Computed properties of Zr2VTe6 (C2/m)

The starting structure is a calculated one from the Alexandria database (agm005757657).

We optimised the atoms and lattice with plane-wave rVV10 in our DFT code, keeping the symmetry. We then ran the hybrid HSE06+D3(BJ) (our DFT code), v2-sregTM (VASP) and r2SCAN+D3(BJ) (VASP) on the result.

Computing times, on virtual CPUs of a shared AMD EPYC server
Method | k-points | One run
rVV10 (our DFT code) | 8×8×4 | 1.8 min on 2 CPUs
v2-sregTM (VASP) | 8×8×4 | not given
r2SCAN+D3(BJ) (VASP) | 8×8×4 | not given
HSE06+D3(BJ) (our DFT code) | 8×8×4 | 3.1 min on 16 CPUs
PBEsol+DMFT (w2dynamics) | 10×10×4 | not given
One run is the wall time to compute the 9-atom cell from scratch, at fixed geometry with those k-points, plus any analysis of its bands, orbitals and charges, which differs between methods. DMFT's k-points and times are for primitive cells, which can have fewer atoms, and one run covers its bands and all the iterations of its loop.

HSE06+D3(BJ) tends to make a metal's bands too wide and its moments too large, so a GGA is often nearer to measurement. v2-sregTM is a simplified and regularised form of Tao and Mo's meta-GGA. The density of states is a broadened average over interpolated bands, and can be 20% or more from the value at the Fermi level itself. Bulk Zr2VTe6 was computed with parallel spins. At its relaxed geometry under rVV10, the lower of two antiparallel starts ends within 15 meV per magnetic atom, so the true order is left open. The geometry comes from the rVV10 functional, which tends to make lattice constants too large, by up to about 3%.

The crystal is monoclinic (C2/m). Its primitive cell in POSCAR format:
Zr2VTe6
1.0
0 -3.9291 0
-7.5208 1.9646 -0.1893
3.1709 0 -9.0239
V Zr Te
1 2 6
Direct
0 0 0
0.6628 0.3256 0.3276
0.3372 0.6744 0.6724
0.983 0.966 0.6975
0.017 0.034 0.3025
0.6887 0.3774 0.6466
0.3113 0.6226 0.3534
0.6358 0.2716 0.0157
0.3642 0.7284 0.9843

Method | Formation energy (eV/atom) | Spin moment per atom (μB) | Volume per atom (Å³) | Density of states within 0.4 eV of E_F (states/eV per atom)
rVV10 | −0.617 | 0.18 | 29.89 | 0.56
HSE06+D3(BJ) | n/a | 0.20 | n/a | 0.23
v2-sregTM | n/a | 0.18 | n/a | 0.47
r2SCAN+D3(BJ) | n/a | 0.19 | n/a | 0.43

It has no band gap in rVV10, and the states at the Fermi level are mainly V d and Te p. It has none in HSE06+D3(BJ) either. Dynamical mean-field theory (PBEsol+DMFT in w2dynamics; U = 4.9 eV and J = 0.64 eV on V d; a static U of 2 eV on Te p) describes the paramagnet at 600 K. Such results depend on U and J, and some true Mott insulators stay metals. The paramagnet is a metal whose quasiparticles are damped, so its mass enhancement is rough. It has a mass enhancement of 2.7 and unscreened d moments of up to 1.9 μB.